Relaxed structures: TaN

Films of TaN with (10-10) faces were cut to different thicknesses. Each has the bulk's composition, and bare surfaces. The in-plane lattice was held at the bulk's, and all atoms relaxed.

The (10-10) surface of TaN (P-62m), 7.5 Å film, relaxed in r2SCAN (VASP):
10
Lattice="5.21 0 0 0 2.913 0 0 0 18.9858" pbc="T T F"
Ta 2.495 1.457 6.674
N 1.036 0 6.778
N 3.671 0 7.647
Ta 0.007 1.457 8.005
N 0.608 0 9.493
Ta 2.656 0 9.493
Ta 0.007 1.457 10.981
N 3.671 0 11.338
N 1.036 0 12.207
Ta 2.495 1.457 12.312

The (10-10) surface of TaN (P-62m), 12.0 Å film, relaxed in r2SCAN (VASP):
16
Lattice="5.21 0 0 0 2.913 0 0 0 23.4752" pbc="T T F"
Ta 2.495 1.457 6.643
N 1.039 0 6.773
N 3.664 0 7.638
Ta 5.209 1.457 8.001
N 0.583 0 9.496
Ta 2.628 0 9.457
Ta 0.01 1.457 11
N 3.632 0 11.234
N 1.027 0 12.241
Ta 2.615 1.457 12.475
Ta 0.023 0 14.018
N 3.188 0 13.979
Ta 2.604 1.457 15.474
N 1.059 0 15.837
N 3.644 0 16.703
Ta 5.1 1.457 16.832

The (10-10) surface of TaN (P-62m), 16.5 Å film, relaxed in r2SCAN (VASP):
22
Lattice="5.21 0 0 0 2.913 0 0 0 27.9645" pbc="T T F"
Ta 2.49 1.457 6.635
N 1.033 0 6.757
N 3.658 0 7.63
Ta 5.204 1.457 7.988
Ta 2.625 0 9.448
N 0.583 0 9.482
Ta 0.009 1.457 10.982
N 3.631 0 11.229
N 1.031 0 12.216
Ta 2.615 1.457 12.474
Ta 0.008 0 13.982
N 3.175 0 13.982
Ta 2.615 1.457 15.491
N 1.031 0 15.748
N 3.631 0 16.735
Ta 0.009 1.457 16.982
N 0.583 0 18.482
Ta 2.625 0 18.516
Ta 5.204 1.457 19.977
N 3.658 0 20.335
N 1.033 0 21.207
Ta 2.49 1.457 21.329
